Computed properties of Li5Ag (P-62m)

Li5Ag was modelled from Mg5Pd (P-62m) by replacing Mg by Li, then replacing Pd by Ag.

How was it computed?
r2SCAN: meta-GGA DFT (our DFT code), gave the structure
HSE06: hybrid DFT (our DFT code), relaxed for itself
PBEsol: plane-wave DFT (our DFT code), relaxed for itself

Computing times, on virtual CPUs of a shared AMD EPYC server
Method | k-points | One run
r2SCAN (our DFT code) | 9×9×8 | 35 s on 1 CPU
PBEsol (our DFT code) | 9×9×8 | 17 s on 1 CPU
TPSS (VASP) | 9×9×8 | not given
HSE06 (our DFT code) | 7×7×7 | 53 s on 2 CPUs
HISS+SOC (our DFT code) | 7×7×7 | 2.2 min on 8 CPUs
One run is the wall time to compute the 6-atom cell from scratch, at fixed geometry with those k-points, plus any analysis of its bands, orbitals and charges, which differs between methods.

HSE06 tends to make a metal's bands too wide and its moments too large, so a GGA is often nearer to measurement. The density of states is a broadened average over interpolated bands, and can be 20% or more from the value at the Fermi level itself.

What does the calculation predict?
Formation energy (eV/atom): r2SCAN gives −0.075, HSE06 gives −0.085, PBEsol gives −0.086
Volume per atom (Å³): r2SCAN gives 17.81, HSE06 gives 18.07, PBEsol gives 17.23
Bulk modulus (GPa): HSE06 gives 20, PBEsol gives 22
Density of states at E_F (states/eV per atom): r2SCAN gives 0.38, HSE06 gives 0.35, PBEsol gives 0.41
Shear modulus (GPa): HSE06 gives 7, PBEsol gives 9
Debye temperature from elasticity (K): HSE06 gives 222, PBEsol gives 257

It has no band gap in r2SCAN, and the states at the Fermi level are mainly Li s and Li p. It has none in HSE06 or HISS+SOC either.

What is known of its stability?
At 0 K, r2SCAN finds no imaginary vibration at the zone centre.

Where are the atoms?
The crystal is hexagonal (P-62m). Its primitive cell in JSON:
{"lattice_angstrom": [[5.1043, 0.0, 0.0], [-2.5521, 4.4204, 0.0], [0.0, 0.0, 4.7371]], "species": ["Li", "Li", "Li", "Li", "Li", "Ag"], "fractional": [[0.3333, 0.6667, 0.0], [0.6667, 0.3333, 0.0], [0.3136, 0.0, 0.5], [0.6864, 0.6864, 0.5], [0.0, 0.3136, 0.5], [0.0, 0.0, 0.0]]}